Relaxed structures: WMoS3Se

In a sheet of WMoS3Se, a fraction x of the S atoms was replaced by Te. Every composition used one cell of 6 atoms with 3 of these sites, and the atoms and the in-plane lattice relaxed.

A sheet of WMoS3Se, relaxed in rev-vdW-DF2 (VASP):
6
Lattice="5.5324 0 0 0 3.1986 0 0 0 16.292" pbc="T T F"
Se 0.925 1.599 6.497
S 3.688 0 6.668
W 5.513 0 8.227
Mo 2.784 1.599 8.224
S 3.686 0 9.795
S 0.923 1.599 9.766

A sheet of WMoS3Se, relaxed in TPSS (VASP):
6
Lattice="5.5463 0 0 0 3.2068 0 0 0 16.292" pbc="T T F"
Se 0.927 1.603 6.495
S 3.698 0 6.661
W 5.526 0 8.226
Mo 2.792 1.603 8.223
S 3.696 0 9.8
S 0.924 1.603 9.771

A sheet of WMoTeS2Se, relaxed in r2SCAN (VASP):
6
Lattice="5.7182 0 0 0 3.3048 0 0 0 16.4255" pbc="T T F"
Te 3.811 0 6.448
Se 0.952 1.652 6.693
W 0.013 0 8.369
Mo 2.847 1.652 8.359
S 3.822 0 9.841
S 0.943 1.652 9.879

A sheet of WMoTeS2Se, relaxed in PBEsol (GPAW):
6
Lattice="5.6312 0 0 0 3.2567 0 0 0 16.4255" pbc="T T F"
Te 3.749 0 6.444
Se 0.941 1.628 6.677
W 0.013 0 8.368
Mo 2.805 1.628 8.361
S 3.76 0 9.852
S 0.932 1.628 9.886

A sheet of WMoTeS2Se, relaxed in rev-vdW-DF2 (VASP):
6
Lattice="5.6787 0 0 0 3.2851 0 0 0 16.4255" pbc="T T F"
Te 3.783 0 6.43
Se 0.948 1.643 6.671
W 0.013 0 8.369
Mo 2.828 1.643 8.363
S 3.792 0 9.86
S 0.939 1.643 9.896

A sheet of WMoTeS2Se, relaxed in TPSS (VASP):
6
Lattice="5.6883 0 0 0 3.2891 0 0 0 16.4255" pbc="T T F"
Te 3.789 0 6.429
Se 0.949 1.645 6.665
W 0.012 0 8.368
Mo 2.834 1.645 8.36
S 3.8 0 9.867
S 0.94 1.645 9.9

A sheet of WMoTe2SSe, relaxed in r2SCAN (VASP):
6
Lattice="5.8476 0 0 0 3.3999 0 0 0 16.5504" pbc="T T F"
Te 3.889 0 6.438
Se 0.976 1.7 6.775
W 5.814 0 8.363
Mo 2.955 1.7 8.354
S 3.904 0 9.798
Te 0.98 1.7 10.246

A sheet of WMoTe2SSe, relaxed in PBEsol (GPAW):
6
Lattice="5.7449 0 0 0 3.3425 0 0 0 16.5504" pbc="T T F"
Te 3.815 0 6.44
Se 0.963 1.671 6.75
W 5.717 0 8.359
Mo 2.899 1.671 8.36
S 3.833 0 9.815
Te 0.966 1.671 10.25

A sheet of WMoTe2SSe, relaxed in rev-vdW-DF2 (VASP):
6
Lattice="5.7993 0 0 0 3.3763 0 0 0 16.5504" pbc="T T F"
Te 3.854 0 6.424
Se 0.971 1.688 6.746
W 5.771 0 8.361
Mo 2.928 1.688 8.359
S 3.869 0 9.819
Te 0.972 1.688 10.265

A sheet of WMoTe3Se, relaxed in rev-vdW-DF2 (VASP):
6
Lattice="6.0044 0 0 0 3.4688 0 0 0 16.6753" pbc="T T F"
Te 4.005 0 6.519
Se 0.997 1.734 6.742
W 0.031 0 8.35
Mo 2.973 1.734 8.355
Te 4.006 0 10.17
Te 0.999 1.734 10.225

A sheet of WMoTe3Se, relaxed in TPSS (VASP):
6
Lattice="6.0004 0 0 0 3.4659 0 0 0 16.6753" pbc="T T F"
Te 4.001 0 6.516
Se 0.996 1.733 6.734
W 0.03 0 8.35
Mo 2.972 1.733 8.356
Te 4.004 0 10.176
Te 0.998 1.733 10.229
